Relaxed structures: Ba2ScTaO6

Biaxial strain was applied to Ba2ScTaO6 in the (001) plane. Positive strain is tensile. Indices refer to the conventional cell of the ordered crystal (P4/mmm). The atoms and the rest of the lattice relaxed, so that the only stress is the imposed one.

Ba2ScTaO6 (P4/mmm), -1.2% biaxial strain in the (001) plane, relaxed in PBE (VASP):
{"group": "P4/mmm", "cell": {"a": 4.081, "c": 8.461}, "sites": [["Ba", "2h", 0.5, 0.5, 0.2284], ["O", "2e", 0, 0.5, 0.5], ["O", "2f", 0, 0.5, 0], ["O", "2g", 0, 0, 0.2669], ["Sc", "1a", 0, 0, 0], ["Ta", "1b", 0, 0, 0.5]]}

Ba2ScTaO6 (P4/mmm), -1.2% biaxial strain in the (001) plane, relaxed in r2SCAN (our DFT code):
{"group": "P4/mmm", "cell": {"a": 4.053, "c": 8.393}, "sites": [["Ba", "2h", 0.5, 0.5, 0.2293], ["O", "2e", 0, 0.5, 0.5], ["O", "2f", 0, 0.5, 0], ["O", "2g", 0, 0, 0.2671], ["Sc", "1a", 0, 0, 0], ["Ta", "1b", 0, 0, 0.5]]}

Ba2ScTaO6 (P4/mmm), -2.4% biaxial strain in the (001) plane, relaxed in PBE (VASP):
{"group": "P4/mmm", "cell": {"a": 4.032, "c": 8.534}, "sites": [["Ba", "2h", 0.5, 0.5, 0.2283], ["O", "2e", 0, 0.5, 0.5], ["O", "2f", 0, 0.5, 0], ["O", "2g", 0, 0, 0.2677], ["Sc", "1a", 0, 0, 0], ["Ta", "1b", 0, 0, 0.5]]}

Ba2ScTaO6 (P4/mmm), -2.4% biaxial strain in the (001) plane, relaxed in r2SCAN (our DFT code):
{"group": "P4/mmm", "cell": {"a": 4.003, "c": 8.465}, "sites": [["Ba", "2h", 0.5, 0.5, 0.2291], ["O", "2e", 0, 0.5, 0.5], ["O", "2f", 0, 0.5, 0], ["O", "2g", 0, 0, 0.2679], ["Sc", "1a", 0, 0, 0], ["Ta", "1b", 0, 0, 0.5]]}

Ba2ScTaO6 (P4/mmm), -3.6% biaxial strain in the (001) plane, relaxed in PBE (VASP):
{"group": "P4/mmm", "cell": {"a": 3.982, "c": 8.614}, "sites": [["Ba", "2h", 0.5, 0.5, 0.2281], ["O", "2e", 0, 0.5, 0.5], ["O", "2f", 0, 0.5, 0], ["O", "2g", 0, 0, 0.2686], ["Sc", "1a", 0, 0, 0], ["Ta", "1b", 0, 0, 0.5]]}

Ba2ScTaO6 (P4/mmm), -3.6% biaxial strain in the (001) plane, relaxed in r2SCAN (our DFT code):
{"group": "P4/mmm", "cell": {"a": 3.954, "c": 8.543}, "sites": [["Ba", "2h", 0.5, 0.5, 0.2289], ["O", "2e", 0, 0.5, 0.5], ["O", "2f", 0, 0.5, 0], ["O", "2g", 0, 0, 0.2688], ["Sc", "1a", 0, 0, 0], ["Ta", "1b", 0, 0, 0.5]]}

Ba2ScTaO6 (P4/mmm), -3.6% biaxial strain in the (001) plane, other dimensions held, relaxed in PBE (VASP):
{"group": "P4/mmm", "cell": {"a": 3.982, "c": 8.394}, "sites": [["Ba", "2h", 0.5, 0.5, 0.2285], ["O", "2e", 0, 0.5, 0.5], ["O", "2f", 0, 0.5, 0], ["O", "2g", 0, 0, 0.2654], ["Sc", "1a", 0, 0, 0], ["Ta", "1b", 0, 0, 0.5]]}

Ba2ScTaO6 (P4/mmm), -3.6% biaxial strain in the (001) plane, other dimensions held, relaxed in r2SCAN (our DFT code):
{"group": "P4/mmm", "cell": {"a": 3.954, "c": 8.328}, "sites": [["Ba", "2h", 0.5, 0.5, 0.2293], ["O", "2e", 0, 0.5, 0.5], ["O", "2f", 0, 0.5, 0], ["O", "2g", 0, 0, 0.2657], ["Sc", "1a", 0, 0, 0], ["Ta", "1b", 0, 0, 0.5]]}
